Relaxed structures: InF3

In InF3, one In atom in 8 was replaced by Zn or Sn. All runs used one cell of 32 atoms, in which the atoms and the lattice relaxed.

InF3 (R-3c), relaxed in r2SCAN (VASP):
{"group": "R-3c", "cell": {"a": 5.248, "c": 14.703}, "sites": [["F", "18e", 0, 0.3599, 0.25], ["In", "6b", 0, 0, 0]]}

Zn substituting for In in InF3 (R-3c), 1 in 8, spin-polarized, relaxed in r2SCAN (VASP):
{"group": "R-3", "cell": {"a": 10.368, "c": 14.588}, "sites": [["F", "18f", 0.003, 0.1782, 0.7481], ["F", "18f", 0.0069, 0.1655, 0.4156], ["F", "18f", 0.0071, 0.3261, 0.2445], ["F", "18f", 0.0194, 0.8569, 0.9216], ["In", "3b", 0, 0, 0.5], ["In", "9d", 0, 0.5, 0.5], ["In", "9e", 0, 0.5, 0], ["Zn", "3a", 0, 0, 0]]}

Zn substituting for In in InF3 (R-3c), 1 in 8, spin-polarized, relaxed in PBEsol (VASP):
{"group": "R-3", "cell": {"a": 10.548, "c": 14.468}, "sites": [["F", "18f", 0.0036, 0.1825, 0.7474], ["F", "18f", 0.0072, 0.3222, 0.2442], ["F", "18f", 0.0108, 0.1656, 0.4157], ["F", "18f", 0.0236, 0.8609, 0.921], ["In", "3b", 0, 0, 0.5], ["In", "9d", 0, 0.5, 0.5], ["In", "9e", 0, 0.5, 0], ["Zn", "3a", 0, 0, 0]]}

Sn substituting for In in InF3 (R-3c), 1 in 8, spin-polarized, relaxed in r2SCAN (VASP):
{"group": "R-3", "cell": {"a": 10.537, "c": 14.767}, "sites": [["F", "18f", 0.0009, 0.8195, 0.2492], ["F", "18f", 0.0022, 0.6818, 0.7485], ["F", "18f", 0.0111, 0.8464, 0.9167], ["F", "18f", 0.015, 0.167, 0.4169], ["In", "3b", 0, 0, 0.5], ["In", "9d", 0, 0.5, 0.5], ["In", "9e", 0, 0.5, 0], ["Sn", "3a", 0, 0, 0]]}

Sn substituting for In in InF3 (R-3c), 1 in 8, spin-polarized, relaxed in PBEsol (VASP):
{"group": "R-3", "cell": {"a": 10.769, "c": 14.61}, "sites": [["F", "18f", 0.0009, 0.8137, 0.249], ["F", "18f", 0.0021, 0.6875, 0.7486], ["F", "18f", 0.017, 0.8528, 0.9172], ["F", "18f", 0.0207, 0.167, 0.4169], ["In", "3b", 0, 0, 0.5], ["In", "9d", 0, 0.5, 0.5], ["In", "9e", 0, 0.5, 0], ["Sn", "3a", 0, 0, 0]]}
